Relaxed structures: ZnSe

In ZnSe, one Se atom in 16 was replaced by P or Sb. All runs used one cell of 32 atoms, in which the atoms and the lattice relaxed.

P substituting for Se in ZnSe (P42/mnm), 1 in 16, relaxed in r2SCAN:
{"group": "Imm2", "cell": {"a": 9.681, "b": 16.136, "c": 9.704}, "sites": [["P", "2b", 0, 0.5, 0.8119], ["Se", "2a", 0, 0, 0.1879], ["Se", "2a", 0, 0, 0.8123], ["Se", "2b", 0, 0.5, 0.1888], ["Se", "4d", 0, 0.2501, 0.8109], ["Se", "4d", 0, 0.2507, 0.1881], ["Se", "8e", 0.1872, 0.3748, 0.5025], ["Se", "8e", 0.1884, 0.1241, 0.4996], ["Zn", "4c", 0.1658, 0.5, 0.9874], ["Zn", "4c", 0.1747, 0, 0.0002], ["Zn", "4d", 0, 0.1249, 0.6736], ["Zn", "4d", 0, 0.1254, 0.3262], ["Zn", "4d", 0, 0.3758, 0.3278], ["Zn", "4d", 0, 0.3814, 0.6829], ["Zn", "8e", 0.174, 0.2501, 0.9992]]}

P substituting for Se in ZnSe (P42/mnm), 1 in 16, relaxed in PBEsol:
{"group": "Imm2", "cell": {"a": 9.632, "b": 16.034, "c": 9.661}, "sites": [["P", "2b", 0, 0.5, 0.1873], ["Se", "2a", 0, 0, 0.1863], ["Se", "2a", 0, 0, 0.813], ["Se", "2b", 0, 0.5, 0.8129], ["Se", "4d", 0, 0.2502, 0.188], ["Se", "4d", 0, 0.2507, 0.8131], ["Se", "8e", 0.1859, 0.3748, 0.4974], ["Se", "8e", 0.1873, 0.1241, 0.5002], ["Zn", "4c", 0.1666, 0.5, 0.013], ["Zn", "4c", 0.1754, 0, 0.9996], ["Zn", "4d", 0, 0.1249, 0.3256], ["Zn", "4d", 0, 0.1255, 0.6743], ["Zn", "4d", 0, 0.3758, 0.6732], ["Zn", "4d", 0, 0.3812, 0.3165], ["Zn", "8e", 0.1747, 0.2501, 0.0008]]}

Sb substituting for Se in ZnSe (P42/mnm), 1 in 16, relaxed in r2SCAN:
{"group": "Imm2", "cell": {"a": 9.654, "b": 16.239, "c": 9.896}, "sites": [["Sb", "2b", 0, 0.5, 0.192], ["Se", "2a", 0, 0, 0.1872], ["Se", "2a", 0, 0, 0.8136], ["Se", "2b", 0, 0.5, 0.8001], ["Se", "4d", 0, 0.2486, 0.1888], ["Se", "4d", 0, 0.2494, 0.8129], ["Se", "8e", 0.1861, 0.1245, 0.4989], ["Se", "8e", 0.1903, 0.373, 0.5042], ["Zn", "4c", 0.1718, 0.5, 0.9864], ["Zn", "4c", 0.1746, 0, 0.0007], ["Zn", "4d", 0, 0.1241, 0.6749], ["Zn", "4d", 0, 0.1244, 0.324], ["Zn", "4d", 0, 0.37, 0.3339], ["Zn", "4d", 0, 0.3725, 0.6726], ["Zn", "8e", 0.1718, 0.2515, 0.0016]]}

Sb substituting for Se in ZnSe (P42/mnm), 1 in 16, relaxed in PBEsol:
{"group": "Imm2", "cell": {"a": 9.604, "b": 16.128, "c": 9.855}, "sites": [["Sb", "2b", 0, 0.5, 0.809], ["Se", "2a", 0, 0, 0.1853], ["Se", "2a", 0, 0, 0.8141], ["Se", "2b", 0, 0.5, 0.1987], ["Se", "4d", 0, 0.2489, 0.8124], ["Se", "4d", 0, 0.2494, 0.1861], ["Se", "8e", 0.1847, 0.1244, 0.5011], ["Se", "8e", 0.1892, 0.3729, 0.4959], ["Zn", "4c", 0.1725, 0.5, 0.0131], ["Zn", "4c", 0.1753, 0, 0.9995], ["Zn", "4d", 0, 0.1242, 0.3244], ["Zn", "4d", 0, 0.1245, 0.6769], ["Zn", "4d", 0, 0.3699, 0.6663], ["Zn", "4d", 0, 0.3726, 0.3267], ["Zn", "8e", 0.1724, 0.2517, 0.9985]]}
